Relaxed structures: Si5Ge3Sn2

One point defect at a time was put into Si5Ge3Sn2: Ge vacancy (site 3 of 3); Ge-on-Sn antisite (next to 2 Ge and 2 Si); Li interstitial. The perfect cell has 30 atoms. Its lattice was held, and the atoms relaxed.

Si5Ge3Sn2 (Imm2), relaxed in LDA (VASP):
{"group": "Imm2", "cell": {"a": 4.025, "b": 4.033, "c": 28.595}, "sites": [["Ge", "2a", 0, 0, 0.2047], ["Ge", "2b", 0, 0.5, 0.0466], ["Ge", "2b", 0, 0.5, 0.254], ["Si", "2a", 0, 0, 0.0004], ["Si", "2a", 0, 0, 0.3907], ["Si", "2a", 0, 0, 0.8011], ["Si", "2b", 0, 0.5, 0.6579], ["Si", "2b", 0, 0.5, 0.846], ["Sn", "2a", 0, 0, 0.6034], ["Sn", "2b", 0, 0.5, 0.4455]]}

A neutral Ge vacancy (site 3 of 3) in Si5Ge3Sn2 (Imm2), 30-atom cell, relaxed in r2SCAN (our DFT code):
29
Lattice="4.046 -4.0487 0 -8.0919 -4.0487 0 -2.023 2.0243 -14.3924" pbc="T T T"
Si -6.073 -2.024 -14.382
Si -2.019 -2.025 -14.382
Si 2.023 -2.024 -14.386
Ge -6.072 -4.049 -13.042
Ge -2.023 -4.049 -13.031
Ge -2.02 0 -13.042
Sn -4.058 -4.024 -11.377
Sn -4.033 -0.025 -11.377
Sn 0 0 -11.379
Si -8.054 -2.001 -9.798
Si -0.038 -2.048 -9.798
Si -4.046 -2.024 -9.716
Ge 2.023 -2.024 -8.538
Ge -2.007 -2.129 -8.359
Ge -6.084 -1.92 -8.359
Ge -6.081 -4.04 -7.095
Ge -2.011 -0.009 -7.095
Si -4.043 -4.066 -5.836
Si -0.003 -4.032 -5.836
Si 0 0 -5.736
Si -4.029 -6.053 -4.479
Si -4.046 -2.024 -4.543
Si -0.017 -2.044 -4.479
Si -2.007 -6.075 -3.188
Si -2.039 -2.022 -3.188
Si 2.023 -2.024 -3.179
Sn 2.021 -4.051 -1.591
Sn -6.067 -4.046 -1.591
Sn -2.023 -4.049 -1.59

A neutral Ge vacancy (site 3 of 3) in Si5Ge3Sn2 (Imm2), 30-atom cell, relaxed in PBEsol (our DFT code):
29
Lattice="4.0388 -4.0432 0 -8.0777 -4.0432 0 -2.0194 2.0216 -14.3425" pbc="T T T"
Si -6.065 -2.021 -14.334
Si -2.013 -2.022 -14.334
Si -2.019 2.022 -14.341
Ge -6.066 -4.045 -12.995
Ge -2.019 -4.043 -12.976
Ge -2.011 0.002 -12.995
Sn -4.06 -4.003 -11.31
Sn -4.017 -0.04 -11.31
Sn 0 0 -11.308
Si -0.063 -2.057 -9.737
Si -8.015 -1.986 -9.737
Si -4.039 -2.022 -9.622
Ge 2.019 -2.022 -8.517
Ge -2.004 -2.229 -8.233
Ge -6.074 -1.815 -8.233
Ge -6.065 -4.024 -7.076
Ge -2.013 -0.02 -7.076
Si -3.972 -4.06 -5.886
Si -0.067 -4.026 -5.886
Si 0 0 -5.716
Si -4.039 -2.022 -4.574
Si -4.014 -6.031 -4.489
Si -0.025 -2.055 -4.489
Si -1.994 -6.07 -3.205
Si -2.045 -2.016 -3.205
Si 2.019 -2.022 -3.2
Sn -6.058 -4.043 -1.606
Sn -2.019 -4.043 -1.602
Sn 2.019 -4.043 -1.606

A neutral Ge-on-Sn antisite (next to 2 Ge and 2 Si) in Si5Ge3Sn2 (Imm2), 30-atom cell, relaxed in r2SCAN (our DFT code):
30
Lattice="4.046 -4.0487 0 -8.0919 -4.0487 0 -2.023 2.0243 -14.3924" pbc="T T T"
Si -6.046 -6.052 -14.348
Si -6.069 -2.024 -14.312
Si -2.046 -2.046 -14.348
Ge -2.023 0 -13.056
Ge -5.976 -4.05 -12.952
Ge -2.115 -4.047 -12.952
Sn -8.084 -4.033 -11.419
Ge -4.046 -4.049 -11.411
Sn -4.054 -0.016 -11.419
Si -4.049 -5.976 -9.945
Si -4.043 -2.122 -9.945
Si 0 -2.024 -9.854
Ge -6.069 -2.024 -8.574
Ge -6.052 -6.049 -8.542
Ge -2.04 -2.048 -8.542
Ge -2.014 -4.062 -7.111
Ge -6.078 -4.035 -7.111
Ge -2.023 0 -7.13
Si 0.007 -4.044 -5.751
Si -0.007 -0.004 -5.751
Si -4.046 -4.049 -5.748
Si -4.053 -6.08 -4.43
Si -4.039 -2.017 -4.43
Si 0 -2.024 -4.432
Si -2.023 -6.073 -3.124
Si -2.017 -2.016 -3.123
Si 2.017 -2.032 -3.123
Sn -6.053 -4.059 -1.538
Sn -2.039 -4.038 -1.538
Sn 2.023 -4.049 -1.518

A neutral Ge-on-Sn antisite (next to 2 Ge and 2 Si) in Si5Ge3Sn2 (Imm2), 30-atom cell, relaxed in PBEsol (our DFT code):
30
Lattice="4.0388 -4.0432 0 -8.0777 -4.0432 0 -2.0194 2.0216 -14.3425" pbc="T T T"
Si -6.035 -6.041 -14.302
Si -6.058 -2.022 -14.266
Si -2.043 -2.045 -14.302
Ge -2.019 0 -13.017
Ge -5.966 -4.044 -12.909
Ge -2.112 -4.042 -12.909
Sn -8.072 -4.028 -11.379
Ge -4.039 -4.043 -11.371
Sn -4.045 -0.015 -11.379
Si -4.042 -5.968 -9.909
Si -4.036 -2.119 -9.909
Si 0 -2.022 -9.818
Ge -6.04 -6.04 -8.51
Ge -6.058 -2.022 -8.542
Ge -2.038 -2.046 -8.51
Ge -2.01 -4.058 -7.081
Ge -6.067 -4.028 -7.081
Ge -2.019 0 -7.102
Si -4.039 -4.043 -5.722
Si 0.008 -4.039 -5.726
Si -0.008 -0.005 -5.726
Si -4.047 -6.073 -4.414
Si -4.031 -2.014 -4.414
Si 0 -2.022 -4.417
Si -2.019 -6.065 -3.117
Si -2.013 -2.013 -3.115
Si 2.013 -2.03 -3.115
Sn -6.041 -4.053 -1.537
Sn -2.037 -4.033 -1.537
Sn 2.019 -4.043 -1.516

A neutral Li interstitial in Si5Ge3Sn2 (Imm2), 30-atom cell, relaxed in r2SCAN (our DFT code):
31
Lattice="4.046 -4.0487 0 -8.0919 -4.0487 0 -2.023 2.0243 -14.3924" pbc="T T T"
Ge -6.084 -4.086 -13.087
Ge -2.008 -4.011 -13.087
Ge -2.023 0 -13.076
Li -6.069 -2.024 -11.453
Sn -4.046 -4.049 -11.403
Sn -4.01 0.029 -11.404
Sn -0.036 -0.029 -11.404
Si -8.13 -2.036 -9.81
Si -4.008 -2.013 -9.81
Si 0 -2.024 -9.818
Ge -6.069 -2.024 -8.487
Ge -2.001 -2.024 -8.466
Ge 2.001 -2.024 -8.466
Ge -2.024 -4.051 -7.064
Ge -6.068 -4.046 -7.064
Ge -2.023 0 -7.055
Si -0.001 -4.05 -5.72
Si -8.091 -4.047 -5.72
Si -4.046 -4.049 -5.723
Si -4.046 -6.072 -4.44
Si -4.046 -2.025 -4.44
Si 0 -2.024 -4.439
Si -6.069 -6.072 -3.161
Si -2.023 -6.073 -3.162
Si -2.023 -2.026 -3.161
Sn -2.025 -4.051 -1.587
Sn -6.067 -4.047 -1.587
Sn 2.023 -4.049 -1.591
Si -4.046 -4.049 -0.014
Si -0.001 -4.027 -0.026
Si 0.001 -0.022 -0.026

A neutral Li interstitial in Si5Ge3Sn2 (Imm2), 30-atom cell, relaxed in PBEsol (our DFT code):
31
Lattice="4.0388 -4.0432 0 -8.0777 -4.0432 0 -2.0194 2.0216 -14.3425" pbc="T T T"
Ge -6.073 -4.084 -13.046
Ge -2.004 -4.002 -13.046
Ge -2.019 0 -13.032
Sn -4.039 -4.043 -11.365
Li -6.058 -2.022 -11.41
Sn -4.005 0.027 -11.365
Sn -0.034 -0.027 -11.365
Si -8.119 -2.032 -9.773
Si -3.998 -2.011 -9.773
Si 0 -2.022 -9.783
Ge -6.058 -2.022 -8.458
Ge -1.994 -2.022 -8.43
Ge 1.994 -2.022 -8.43
Ge -6.057 -4.039 -7.035
Ge -2.02 -4.048 -7.035
Ge -2.019 0 -7.024
Si -8.076 -4.041 -5.694
Si -4.039 -4.043 -5.698
Si -0.002 -4.045 -5.694
Si -4.039 -6.064 -4.424
Si -4.038 -2.023 -4.424
Si 0 -2.022 -4.424
Si -6.058 -6.063 -3.155
Si -2.019 -6.065 -3.156
Si -2.02 -2.024 -3.155
Sn -6.053 -4.041 -1.585
Sn -2.024 -4.045 -1.585
Sn 2.019 -4.043 -1.593
Si -4.039 -4.043 -0.012
Si -0.001 -4.018 -0.033
Si 0.001 -0.025 -0.033

A neutral Li interstitial in Si5Ge3Sn2 (Imm2), 30-atom cell, relaxed in LDA (VASP):
31
Lattice="4.0249 -4.0328 0 -8.0498 -4.0328 0 -2.0124 2.0164 -14.2974" pbc="T T T"
Ge -6.052 -4.071 -13.003
Ge -1.998 -3.994 -13.003
Ge -2.012 0 -12.99
Li -6.037 -2.016 -11.374
Sn -4.025 -4.033 -11.331
Sn -3.992 0.027 -11.331
Sn -0.033 -0.027 -11.331
Si 0 -2.016 -9.752
Si -8.089 -2.027 -9.743
Si -3.985 -2.006 -9.743
Ge -6.037 -2.016 -8.43
Ge -1.988 -2.016 -8.403
Ge 1.988 -2.017 -8.403
Ge -6.036 -4.028 -7.013
Ge -2.013 -4.037 -7.013
Ge -2.012 0 -7.002
Si -8.048 -4.031 -5.674
Si -4.025 -4.033 -5.678
Si -0.002 -4.034 -5.674
Si -4.026 -6.048 -4.412
Si -4.024 -2.018 -4.412
Si 0 -2.016 -4.412
Si -6.037 -6.047 -3.149
Si -2.012 -6.049 -3.15
Si -2.013 -2.018 -3.149
Sn -6.034 -4.03 -1.582
Sn -2.016 -4.035 -1.582
Sn 2.012 -4.033 -1.588
Si -4.025 -4.033 -0.01
Si -0.001 -4.009 -0.029
Si 0.001 -0.024 -0.029
